Relaxed structures: Sc4CoCu3

Biaxial strain was applied to Sc4CoCu3 in the (001) plane. Positive strain is tensile. The atoms and the rest of the lattice relaxed, so that the only stress is the imposed one.

Sc4CoCu3 (P4/mmm), spin-polarized, relaxed in LDA (our DFT code):
{"group": "P4/mmm", "cell": {"a": 3.118, "c": 12.665}, "sites": [["Co", "1c", 0.5, 0.5, 0], ["Cu", "1d", 0.5, 0.5, 0.5], ["Cu", "2h", 0.5, 0.5, 0.2457], ["Sc", "2g", 0, 0, 0.1164], ["Sc", "2g", 0, 0, 0.3729]]}

Sc4CoCu3 (P4/mmm), -1.2% biaxial strain in the (001) plane, spin-polarized, relaxed in PBEsol (VASP):
{"group": "P4/mmm", "cell": {"a": 3.124, "c": 13.066}, "sites": [["Co", "1c", 0.5, 0.5, 0], ["Cu", "1d", 0.5, 0.5, 0.5], ["Cu", "2h", 0.5, 0.5, 0.2458], ["Sc", "2g", 0, 0, 0.1164], ["Sc", "2g", 0, 0, 0.3731]]}

Sc4CoCu3 (P4/mmm), -1.2% biaxial strain in the (001) plane, spin-polarized, relaxed in LDA (our DFT code):
{"group": "P4/mmm", "cell": {"a": 3.081, "c": 12.859}, "sites": [["Co", "1c", 0.5, 0.5, 0], ["Cu", "1d", 0.5, 0.5, 0.5], ["Cu", "2h", 0.5, 0.5, 0.2456], ["Sc", "2g", 0, 0, 0.116], ["Sc", "2g", 0, 0, 0.3729]]}

Sc4CoCu3 (P4/mmm), -1.2% biaxial strain in the (001) plane, spin-polarized, relaxed in r2SCAN (our DFT code):
{"group": "P4/mmm", "cell": {"a": 3.177, "c": 13.05}, "sites": [["Co", "1c", 0.5, 0.5, 0], ["Cu", "1d", 0.5, 0.5, 0.5], ["Cu", "2h", 0.5, 0.5, 0.2466], ["Sc", "2g", 0, 0, 0.1177], ["Sc", "2g", 0, 0, 0.374]]}

Sc4CoCu3 (P4/mmm), -2.4% biaxial strain in the (001) plane, spin-polarized, relaxed in PBEsol (VASP):
{"group": "P4/mmm", "cell": {"a": 3.086, "c": 13.262}, "sites": [["Co", "1c", 0.5, 0.5, 0], ["Cu", "1d", 0.5, 0.5, 0.5], ["Cu", "2h", 0.5, 0.5, 0.2455], ["Sc", "2g", 0, 0, 0.1156], ["Sc", "2g", 0, 0, 0.3729]]}

Sc4CoCu3 (P4/mmm), -2.4% biaxial strain in the (001) plane, spin-polarized, relaxed in LDA (our DFT code):
{"group": "P4/mmm", "cell": {"a": 3.043, "c": 13.064}, "sites": [["Co", "1c", 0.5, 0.5, 0], ["Cu", "1d", 0.5, 0.5, 0.5], ["Cu", "2h", 0.5, 0.5, 0.2454], ["Sc", "2g", 0, 0, 0.1156], ["Sc", "2g", 0, 0, 0.3727]]}

Sc4CoCu3 (P4/mmm), -2.4% biaxial strain in the (001) plane, spin-polarized, relaxed in r2SCAN (our DFT code):
{"group": "P4/mmm", "cell": {"a": 3.138, "c": 13.23}, "sites": [["Co", "1c", 0.5, 0.5, 0], ["Cu", "1d", 0.5, 0.5, 0.5], ["Cu", "2h", 0.5, 0.5, 0.2463], ["Sc", "2g", 0, 0, 0.1171], ["Sc", "2g", 0, 0, 0.374]]}

Sc4CoCu3 (P4/mmm), -3.6% biaxial strain in the (001) plane, spin-polarized, relaxed in PBEsol (VASP):
{"group": "P4/mmm", "cell": {"a": 3.048, "c": 13.452}, "sites": [["Co", "1c", 0.5, 0.5, 0], ["Cu", "1d", 0.5, 0.5, 0.5], ["Cu", "2h", 0.5, 0.5, 0.245], ["Sc", "2g", 0, 0, 0.1149], ["Sc", "2g", 0, 0, 0.3725]]}

Sc4CoCu3 (P4/mmm), -3.6% biaxial strain in the (001) plane, spin-polarized, relaxed in LDA (our DFT code):
{"group": "P4/mmm", "cell": {"a": 3.006, "c": 13.266}, "sites": [["Co", "1c", 0.5, 0.5, 0], ["Cu", "1d", 0.5, 0.5, 0.5], ["Cu", "2h", 0.5, 0.5, 0.245], ["Sc", "2g", 0, 0, 0.1151], ["Sc", "2g", 0, 0, 0.3724]]}

Sc4CoCu3 (P4/mmm), -3.6% biaxial strain in the (001) plane, spin-polarized, relaxed in r2SCAN (our DFT code):
{"group": "P4/mmm", "cell": {"a": 3.1, "c": 13.42}, "sites": [["Co", "1c", 0.5, 0.5, 0], ["Cu", "1d", 0.5, 0.5, 0.5], ["Cu", "2h", 0.5, 0.5, 0.2459], ["Sc", "2g", 0, 0, 0.1165], ["Sc", "2g", 0, 0, 0.3737]]}

Sc4CoCu3 (P4/mmm), -3.6% biaxial strain in the (001) plane, other dimensions held, spin-polarized, relaxed in PBEsol (VASP):
{"group": "P4/mmm", "cell": {"a": 3.048, "c": 12.876}, "sites": [["Co", "1c", 0.5, 0.5, 0], ["Cu", "1d", 0.5, 0.5, 0.5], ["Cu", "2h", 0.5, 0.5, 0.2457], ["Sc", "2g", 0, 0, 0.1167], ["Sc", "2g", 0, 0, 0.373]]}

Sc4CoCu3 (P4/mmm), -3.6% biaxial strain in the (001) plane, other dimensions held, spin-polarized, relaxed in LDA (our DFT code):
{"group": "P4/mmm", "cell": {"a": 3.006, "c": 12.665}, "sites": [["Co", "1c", 0.5, 0.5, 0], ["Cu", "1d", 0.5, 0.5, 0.5], ["Cu", "2h", 0.5, 0.5, 0.2455], ["Sc", "2g", 0, 0, 0.1166], ["Sc", "2g", 0, 0, 0.3729]]}

Sc4CoCu3 (P4/mmm), -3.6% biaxial strain in the (001) plane, other dimensions held, spin-polarized, relaxed in r2SCAN (our DFT code):
{"group": "P4/mmm", "cell": {"a": 3.1, "c": 12.879}, "sites": [["Co", "1c", 0.5, 0.5, 0], ["Cu", "1d", 0.5, 0.5, 0.5], ["Cu", "2h", 0.5, 0.5, 0.2462], ["Sc", "2g", 0, 0, 0.1179], ["Sc", "2g", 0, 0, 0.3738]]}
